Relaxed structures: ZnTiO3

In ZnTiO3, one Zn atom in 8 was replaced by Ru or Ir. All runs used one cell of 40 atoms, in which the atoms and the lattice relaxed.

ZnTiO3 (R3c), relaxed in r2SCAN+D3(BJ)-ATM:
{"group": "R3c", "cell": {"a": 5.074, "c": 13.709}, "sites": [["O", "18b", 0.0104, 0.3763, 0.0497], ["Ti", "6a", 0, 0, 0.2792], ["Zn", "6a", 0, 0, 0.4995]]}

Ru substituting for Zn in ZnTiO3 (R3c), 1 in 8, relaxed in r2SCAN:
{"group": "R3", "cell": {"a": 10.128, "c": 13.861}, "sites": [["O", "9b", 0.017, 0.667, 0.216], ["O", "9b", 0.0207, 0.8485, 0.7125], ["O", "9b", 0.023, 0.351, 0.718], ["O", "9b", 0.0248, 0.1726, 0.2197], ["O", "9b", 0.1462, 0.4755, 0.2177], ["O", "9b", 0.1532, 0.6689, 0.7179], ["O", "9b", 0.1583, 0.0055, 0.8785], ["O", "9b", 0.1616, 0.1465, 0.3851], ["Ru", "3a", 0, 0, 0.9753], ["Ti", "3a", 0, 0, 0.2829], ["Ti", "3a", 0, 0, 0.7724], ["Ti", "9b", 0.167, 0.34, 0.1164], ["Ti", "9b", 0.1703, 0.8234, 0.6164], ["Zn", "3a", 0, 0, 0.5109], ["Zn", "9b", 0.1647, 0.3341, 0.3318], ["Zn", "9b", 0.1709, 0.8267, 0.8304]]}

Ru substituting for Zn in ZnTiO3 (R3c), 1 in 8, relaxed in PBEsol:
{"group": "R3", "cell": {"a": 10.084, "c": 13.857}, "sites": [["O", "9b", 0, 0.8225, 0.0509], ["O", "9b", 0.0008, 0.6834, 0.548], ["O", "9b", 0.0213, 0.8483, 0.7102], ["O", "9b", 0.0248, 0.3524, 0.7176], ["O", "9b", 0.0259, 0.1728, 0.2201], ["O", "9b", 0.1446, 0.4743, 0.2171], ["O", "9b", 0.1557, 0.0031, 0.8769], ["O", "9b", 0.1619, 0.1473, 0.3847], ["Ru", "3a", 0, 0, 0.9733], ["Ti", "3a", 0, 0, 0.2845], ["Ti", "3a", 0, 0, 0.7702], ["Ti", "9b", 0.1683, 0.3443, 0.119], ["Ti", "9b", 0.172, 0.8176, 0.6187], ["Zn", "3a", 0, 0, 0.5187], ["Zn", "9b", 0.1632, 0.3342, 0.3321], ["Zn", "9b", 0.1727, 0.8257, 0.8302]]}

Ru substituting for Zn in ZnTiO3 (R3c), 1 in 8, relaxed in r2SCAN+D3(BJ)-ATM:
{"group": "R3", "cell": {"a": 10.11, "c": 13.822}, "sites": [["O", "9b", 0.0172, 0.6673, 0.216], ["O", "9b", 0.0208, 0.8484, 0.7124], ["O", "9b", 0.0231, 0.3509, 0.7179], ["O", "9b", 0.0249, 0.1727, 0.2196], ["O", "9b", 0.1462, 0.4757, 0.2177], ["O", "9b", 0.1534, 0.6688, 0.718], ["O", "9b", 0.1584, 0.0054, 0.8782], ["O", "9b", 0.1614, 0.1465, 0.3851], ["Ru", "3a", 0, 0, 0.9752], ["Ti", "3a", 0, 0, 0.2831], ["Ti", "3a", 0, 0, 0.7725], ["Ti", "9b", 0.167, 0.34, 0.1167], ["Ti", "9b", 0.1704, 0.8235, 0.6166], ["Zn", "3a", 0, 0, 0.5107], ["Zn", "9b", 0.1647, 0.334, 0.332], ["Zn", "9b", 0.1709, 0.8266, 0.8304]]}

Ir substituting for Zn in ZnTiO3 (R3c), 1 in 8, spin-polarized, relaxed in r2SCAN:
{"group": "R3", "cell": {"a": 10.163, "c": 13.82}, "sites": [["Ir", "3a", 0, 0, 0.9756], ["O", "9b", 0.0184, 0.8471, 0.7131], ["O", "9b", 0.0185, 0.6699, 0.2151], ["O", "9b", 0.0243, 0.173, 0.2198], ["O", "9b", 0.0258, 0.3502, 0.7183], ["O", "9b", 0.1474, 0.478, 0.2162], ["O", "9b", 0.1556, 0.6678, 0.7161], ["O", "9b", 0.1597, 0.0094, 0.8806], ["O", "9b", 0.1615, 0.1449, 0.3844], ["Ti", "3a", 0, 0, 0.2824], ["Ti", "3a", 0, 0, 0.774], ["Ti", "9b", 0.165, 0.8314, 0.6163], ["Ti", "9b", 0.1679, 0.832, 0.1167], ["Zn", "3a", 0, 0, 0.5017], ["Zn", "9b", 0.003, 0.4977, 0.0011], ["Zn", "9b", 0.1709, 0.3419, 0.8322]]}

Ir substituting for Zn in ZnTiO3 (R3c), 1 in 8, spin-polarized, relaxed in PBEsol:
{"group": "R3", "cell": {"a": 10.121, "c": 13.817}, "sites": [["Ir", "3a", 0, 0, 0.9741], ["O", "9b", 0.0005, 0.824, 0.0493], ["O", "9b", 0.0173, 0.6689, 0.2145], ["O", "9b", 0.0187, 0.8469, 0.7113], ["O", "9b", 0.0252, 0.1732, 0.2206], ["O", "9b", 0.0274, 0.3519, 0.7183], ["O", "9b", 0.1455, 0.4768, 0.2161], ["O", "9b", 0.1582, 0.0081, 0.8788], ["O", "9b", 0.1614, 0.1455, 0.3849], ["Ti", "3a", 0, 0, 0.2842], ["Ti", "3a", 0, 0, 0.7723], ["Ti", "9b", 0.1667, 0.8285, 0.6172], ["Ti", "9b", 0.1685, 0.831, 0.1183], ["Zn", "3a", 0, 0, 0.5051], ["Zn", "9b", 0.0025, 0.4961, 0.0013], ["Zn", "9b", 0.1715, 0.3438, 0.8318]]}

Ir substituting for Zn in ZnTiO3 (R3c), 1 in 8, spin-polarized, relaxed in r2SCAN+D3(BJ)-ATM:
{"group": "R3", "cell": {"a": 10.145, "c": 13.783}, "sites": [["Ir", "3a", 0, 0, 0.9757], ["O", "9b", 0.0185, 0.847, 0.7131], ["O", "9b", 0.0185, 0.6699, 0.2151], ["O", "9b", 0.0243, 0.1732, 0.2197], ["O", "9b", 0.0257, 0.3501, 0.7181], ["O", "9b", 0.1475, 0.478, 0.2162], ["O", "9b", 0.1557, 0.6681, 0.7162], ["O", "9b", 0.1597, 0.0093, 0.8804], ["O", "9b", 0.1614, 0.1449, 0.3843], ["Ti", "3a", 0, 0, 0.2825], ["Ti", "3a", 0, 0, 0.7741], ["Ti", "9b", 0.1652, 0.8313, 0.6164], ["Ti", "9b", 0.168, 0.336, 0.1168], ["Zn", "3a", 0, 0, 0.5018], ["Zn", "9b", 0.003, 0.4978, 0.0011], ["Zn", "9b", 0.1709, 0.829, 0.8322]]}
